Relaxed structures: IrN2

In IrN2, one N atom in 32 (site 2 of 2) was replaced by Cl or Ge. All runs used one cell of 48 atoms, in which the atoms and the lattice relaxed.

IrN2 (P21/c), relaxed in r2SCAN+SOC:
{"group": "P2_1/c", "cell": {"a": 4.84, "b": 4.899, "c": 4.879, "beta": 107.95}, "sites": [["Ir", "4e", 0.2328, 0.0003, 0.2203], ["N", "4e", 0.1851, 0.0979, 0.7999], ["N", "4e", 0.3251, 0.5867, 0.1585]]}

Cl substituting for N (site 2 of 2) in IrN2 (P21/c), 1 in 32, relaxed in r2SCAN:
48
Lattice="-3.3859 -4.9156 -4.7235 3.3842 -4.921 4.7304 -6.3882 -0.0043 4.6388" pbc="T T T"
Cl -2.771 -4.448 -1.649
Ir -5.824 -4.932 -1.198
N -1.342 -6.955 -0.754
N -1.341 -2.023 -0.755
N -4.056 -5.578 -0.701
N -3.535 -7.802 0.744
N -3.522 -2.875 0.742
Ir -8.917 -4.944 0.843
N -6.021 -4.477 0.843
N -1.227 -9.373 0.867
N -1.14 -4.455 0.982
Ir -4.005 -4.941 1.147
Ir -6.422 -2.482 1.241
Ir -6.441 -7.368 1.255
Ir -1.532 -7.371 1.295
Ir -1.539 -2.461 1.294
N -4.418 -6.896 1.436
N 0.46 -6.889 1.398
N -4.431 -1.979 1.372
N 0.454 -1.99 1.392
N -6.938 -5.338 1.52
N -2.084 -0.441 1.511
N -2.008 -5.358 1.613
N -4.384 -9.387 2.99
N -4.248 -4.474 3.147
N 0.61 -4.472 3.096
N -6.849 -7.862 3.222
N -1.995 -7.86 3.241
N -6.811 -2.934 3.214
Ir -4.849 -7.382 3.346
N -1.976 -2.937 3.269
Ir -4.835 -2.457 3.335
Ir 0.044 -7.292 3.401
Ir 0 -2.461 3.435
Ir -7.078 -4.937 3.603
N -5.229 -0.473 3.636
Ir -2.298 -4.909 3.659
Ir 2.556 -4.912 3.661
N -5.131 -5.393 3.766
N -0.29 -5.353 3.759
N -2.858 -6.96 3.923
N -2.903 -2.036 3.907
N -5.011 -7.802 5.378
N -5.032 -2.893 5.405
N -2.714 -4.443 5.615
Ir -5.553 -4.921 5.701
Ir -0.71 -4.913 5.724
N -3.598 -5.345 6.263

Cl substituting for N (site 2 of 2) in IrN2 (P21/c), 1 in 32, relaxed in PBEsol:
48
Lattice="-3.367 -4.8919 -4.7148 3.3711 -4.8952 4.7154 -6.344 0.0024 4.6172" pbc="T T T"
Cl -2.748 -4.419 -1.649
Ir -5.737 -4.899 -1.14
N -1.33 -6.932 -0.756
N -3.925 -5.57 -0.784
N -1.336 -2.009 -0.749
N -3.502 -7.763 0.72
N -3.509 -2.85 0.727
Ir -8.871 -4.912 0.845
N -1.207 -9.311 0.869
N -6.033 -4.422 0.862
N -1.154 -4.419 0.958
Ir -4.026 -4.902 1.07
Ir -6.396 -7.334 1.237
Ir -6.395 -2.449 1.236
Ir -1.535 -7.333 1.282
Ir -1.538 -2.447 1.284
N -4.396 -6.86 1.399
N 0.454 -6.849 1.394
N -4.406 -1.954 1.369
N 0.455 -1.986 1.388
N -6.914 -5.314 1.522
N -2.083 -0.427 1.544
N -2.049 -5.318 1.596
N -4.293 -9.349 2.994
N -4.217 -4.458 3.081
N 0.615 -4.453 3.081
N -6.792 -7.826 3.194
N -1.968 -7.807 3.237
N -6.767 -2.91 3.202
N -1.951 -2.926 3.248
Ir -4.797 -7.34 3.328
Ir -4.792 -2.441 3.323
Ir 0.047 -7.256 3.395
Ir 0.034 -2.466 3.404
Ir -7.042 -4.91 3.585
Ir -2.281 -4.884 3.636
Ir 2.546 -4.891 3.641
N -5.174 -0.475 3.639
N -5.097 -5.371 3.731
N -0.287 -5.326 3.751
N -2.839 -6.912 3.914
N -2.861 -2.025 3.903
N -4.978 -7.75 5.352
N -4.987 -2.877 5.371
N -2.68 -4.41 5.586
Ir -5.508 -4.89 5.678
Ir -0.685 -4.884 5.707
N -3.566 -5.315 6.237

Cl substituting for N (site 2 of 2) in IrN2 (P21/c), 1 in 32, relaxed in r2SCAN+SOC:
48
Lattice="-3.3944 -4.9155 -4.7317 3.3904 -4.9213 4.7406 -6.3894 -0.0067 4.6388" pbc="T T T"
Cl -2.766 -4.445 -1.66
Ir -5.828 -4.936 -1.2
N -1.347 -6.955 -0.753
N -1.344 -2.023 -0.757
N -4.073 -5.588 -0.693
N -3.538 -7.803 0.744
N -3.525 -2.876 0.738
Ir -8.925 -4.944 0.834
N -6.028 -4.479 0.841
N -1.229 -9.372 0.869
N -1.142 -4.453 0.981
Ir -4.011 -4.943 1.143
Ir -6.428 -2.483 1.236
Ir -6.448 -7.37 1.252
Ir -1.534 -7.372 1.296
Ir -1.541 -2.461 1.294
N -4.422 -6.9 1.438
N 0.461 -6.888 1.402
N -4.434 -1.98 1.369
N 0.453 -1.987 1.394
N -6.945 -5.34 1.517
N -2.087 -0.44 1.513
N -2.013 -5.357 1.612
N -4.384 -9.392 2.99
N -4.248 -4.478 3.148
N 0.614 -4.472 3.101
N -6.854 -7.863 3.222
N -1.993 -7.863 3.245
N -6.813 -2.935 3.213
Ir -4.85 -7.385 3.348
N -1.977 -2.94 3.272
Ir -4.836 -2.46 3.335
Ir 0.048 -7.292 3.406
Ir 0.001 -2.461 3.443
Ir -7.08 -4.939 3.603
N -5.229 -0.476 3.634
Ir -2.298 -4.912 3.662
Ir 2.561 -4.912 3.668
N -5.132 -5.396 3.768
N -0.288 -5.353 3.764
N -2.858 -6.964 3.927
N -2.905 -2.041 3.91
N -5.011 -7.802 5.381
N -5.032 -2.893 5.409
N -2.712 -4.445 5.62
Ir -5.553 -4.922 5.705
Ir -0.706 -4.915 5.73
N -3.597 -5.347 6.268

Ge substituting for N (site 2 of 2) in IrN2 (P21/c), 1 in 32, relaxed in r2SCAN:
48
Lattice="-3.3351 -4.9474 -4.6951 3.3666 -4.9503 4.6756 -6.4249 0.0298 4.6705" pbc="T T T"
Ge -2.779 -4.477 -1.582
Ir -5.742 -4.945 -1.022
N -1.299 -7.01 -0.759
N -3.879 -5.631 -0.809
N -1.332 -2.029 -0.759
N -3.518 -7.84 0.733
N -3.558 -2.859 0.731
N -1.163 -9.417 0.909
Ir -8.954 -4.957 0.88
N -6.112 -4.458 0.939
N -1.189 -4.471 0.915
Ir -4.114 -4.955 1.066
Ir -6.429 -7.405 1.288
Ir -1.54 -7.408 1.283
Ir -6.451 -2.457 1.294
Ir -1.559 -2.468 1.288
N -4.426 -6.939 1.405
N 0.469 -6.922 1.385
N -4.438 -1.959 1.393
N 0.448 -2.011 1.367
N -6.982 -5.365 1.586
N -2.089 -5.369 1.582
N -2.103 -0.419 1.582
N -4.294 -9.451 3.022
N -4.254 -4.5 3.085
N 0.598 -4.467 3.082
N -6.84 -7.883 3.242
N -1.977 -7.867 3.271
Ir -4.82 -7.4 3.35
N -6.843 -2.931 3.265
N -1.987 -2.939 3.259
Ir -4.842 -2.451 3.338
Ir -0.007 -7.295 3.359
Ir 0.006 -2.505 3.383
Ir 2.573 -4.951 3.591
Ir -2.312 -4.908 3.636
N -5.215 -0.475 3.62
N -0.292 -5.294 3.749
Ir -7.082 -4.956 3.686
N -5.079 -5.414 3.76
N -2.864 -6.968 3.922
N -2.896 -2.039 3.93
N -5.052 -7.82 5.395
N -5.064 -2.883 5.41
N -2.721 -4.444 5.597
Ir -5.552 -4.923 5.714
Ir -0.709 -4.909 5.694
N -3.601 -5.356 6.242

Ge substituting for N (site 2 of 2) in IrN2 (P21/c), 1 in 32, relaxed in PBEsol:
48
Lattice="-3.3144 -4.9214 -4.669 3.3488 -4.925 4.6481 -6.4092 0.0323 4.659" pbc="T T T"
Ge -2.771 -4.453 -1.568
Ir -5.72 -4.915 -1.011
N -1.292 -6.972 -0.756
N -3.868 -5.612 -0.793
N -1.328 -2.018 -0.755
N -3.503 -7.8 0.735
N -3.546 -2.845 0.733
N -1.156 -9.364 0.903
Ir -8.92 -4.93 0.886
N -6.092 -4.428 0.943
N -1.182 -4.444 0.911
Ir -4.098 -4.923 1.071
Ir -6.407 -7.363 1.288
Ir -1.536 -7.368 1.276
Ir -1.557 -2.454 1.282
Ir -6.431 -2.441 1.295
N -4.41 -6.897 1.405
N 0.468 -6.884 1.378
N 0.445 -1.997 1.36
N -4.424 -1.943 1.394
N -6.961 -5.337 1.591
N -2.082 -5.343 1.575
N -2.098 -0.418 1.58
N -4.28 -9.396 3.011
N -4.241 -4.47 3.079
N 0.595 -4.439 3.064
N -6.819 -7.845 3.235
N -1.986 -2.924 3.245
N -1.973 -7.827 3.257
Ir -4.804 -7.362 3.343
Ir -0.01 -7.248 3.348
N -6.825 -2.919 3.259
Ir -4.829 -2.439 3.332
Ir 0.005 -2.494 3.367
Ir -2.308 -4.882 3.618
Ir 2.556 -4.927 3.566
N -5.203 -0.474 3.612
N -0.295 -5.267 3.731
Ir -7.057 -4.932 3.677
N -5.064 -5.388 3.753
N -2.858 -6.927 3.907
N -2.892 -2.024 3.916
N -5.04 -7.782 5.379
N -5.052 -2.869 5.392
N -2.717 -4.416 5.573
Ir -5.535 -4.894 5.699
Ir -0.712 -4.881 5.67
N -3.593 -5.33 6.216

Ge substituting for N (site 2 of 2) in IrN2 (P21/c), 1 in 32, relaxed in r2SCAN+SOC:
48
Lattice="-3.3418 -4.9472 -4.7023 3.3728 -4.9503 4.6834 -6.4253 0.0293 4.6695" pbc="T T T"
Ge -2.781 -4.481 -1.587
Ir -5.747 -4.945 -1.03
N -1.301 -7.011 -0.76
N -3.883 -5.633 -0.812
N -1.335 -2.03 -0.761
N -3.519 -7.839 0.732
N -3.559 -2.858 0.729
N -1.164 -9.416 0.908
Ir -8.961 -4.956 0.871
N -6.116 -4.458 0.934
N -1.189 -4.47 0.916
Ir -4.114 -4.954 1.065
Ir -6.434 -7.404 1.283
Ir -1.541 -7.407 1.284
Ir -6.455 -2.457 1.288
Ir -1.56 -2.467 1.288
N -4.427 -6.938 1.403
N 0.471 -6.921 1.387
N -4.439 -1.958 1.391
N 0.449 -2.01 1.369
N -6.987 -5.363 1.582
N -2.09 -5.369 1.582
N -2.104 -0.418 1.582
N -4.293 -9.451 3.021
N -4.254 -4.5 3.084
N 0.601 -4.469 3.085
N -6.843 -7.884 3.24
N -1.976 -7.868 3.272
Ir -4.82 -7.401 3.349
N -6.846 -2.931 3.262
N -1.986 -2.94 3.261
Ir -4.842 -2.453 3.337
Ir -0.003 -7.295 3.363
Ir 0.01 -2.507 3.387
Ir 2.577 -4.951 3.597
Ir -2.311 -4.909 3.637
N -5.215 -0.477 3.62
Ir -7.082 -4.957 3.685
N -5.081 -5.416 3.759
N -0.291 -5.297 3.753
N -2.863 -6.969 3.923
N -2.896 -2.04 3.931
N -5.05 -7.82 5.395
N -5.063 -2.882 5.411
N -2.719 -4.443 5.6
Ir -5.552 -4.922 5.716
Ir -0.706 -4.909 5.7
N -3.599 -5.355 6.246
